Relaxed structures: Au3Ag2Sn2

Films of Au3Ag2Sn2 were cut with (001), (100) or (110) faces. Each has the bulk's composition, and bare surfaces. Indices refer to the conventional cell of the ordered crystal (C2/m). The in-plane lattice was held at the bulk's, and all atoms relaxed.

The (001) surface of Au3Ag2Sn2 (C2/m), 12.7 Å film, relaxed in PBEsol:
14
Lattice="4.1002 0 0 -2.0501 5.0995 0 0 0 24.88" pbc="T T F"
Au 0 0.583 6.98
Ag 0 4.043 7.33
Sn 2.05 2.265 7.488
Au 0 2.139 9.509
Sn 0 5.096 10.143
Ag 2.05 2.962 11.192
Au 0 0.765 11.995
Au 0 3.929 12.885
Ag 2.05 1.731 13.688
Sn 2.05 4.698 14.737
Au 0 2.554 15.371
Sn 2.05 2.429 17.392
Ag 0 0.651 17.55
Au 0 4.111 17.9

The (100) surface of Au3Ag2Sn2 (C2/m), 9.9 Å film, relaxed in PBEsol:
14
Lattice="4.1002 0 0 0 6.5627 0 0 0 21.8846" pbc="T T F"
Sn 0 4.459 6.57
Au 2.05 2.939 7.61
Ag 0 1.077 7.666
Au 2.05 5.769 7.964
Ag 0 3.233 9.55
Au 2.05 1.252 9.927
Sn 0 5.895 10.135
Sn 2.05 3.585 11.75
Au 0 1.665 11.958
Ag 2.05 6.247 12.335
Au 0 3.711 13.921
Ag 2.05 1.84 14.219
Au 0 6.541 14.274
Sn 2.05 5.021 15.314

The (110) surface of Au3Ag2Sn2 (C2/m), 7.6 Å film, relaxed in PBEsol:
14
Lattice="6.5627 -0.0006 0 -1.2156 5.3601 0 0 0 19.9915" pbc="T T F"
Sn 0.703 1.589 6.511
Au 1.651 3.881 7.716
Ag 4.038 5.312 7.665
Au 5.254 2.772 7.975
Au 2.874 1.339 8.184
Sn -0.271 4.956 9.352
Ag 3.366 3.686 9.95
Ag 0.766 2.327 10.042
Sn 4.403 1.057 10.639
Au 1.258 4.675 11.808
Au 5.441 3.24 12.016
Ag 0.094 0.701 12.327
Au 2.48 2.132 12.276
Sn 3.429 4.424 13.481
